Relaxed structures: AuAg

Films of AuAg with (11-20) faces were cut to different thicknesses. Each has the bulk's composition, and bare surfaces. Indices refer to the conventional cell of the ordered crystal (R-3m). On the cubic axes of the simpler crystal in which Ag and Au aren't told apart, (11-20) is of the type {110}. The in-plane lattice was held at the bulk's, and all atoms relaxed.

The (11-20) surface of AuAg (R-3m), 5.8 Å film, relaxed in PBE (GPAW):
8
Lattice="5.1172 -0.0031 0 -1.6745 4.7903 0 0 0 17.3815" pbc="T T F"
Ag -0.837 2.395 6.545
Au 2.559 -0.002 6.649
Au 1.721 2.394 7.8
Ag 0 0 7.906
Ag -0.837 2.395 9.475
Au 2.559 -0.002 9.582
Au 1.721 2.394 10.732
Ag 0 0 10.837
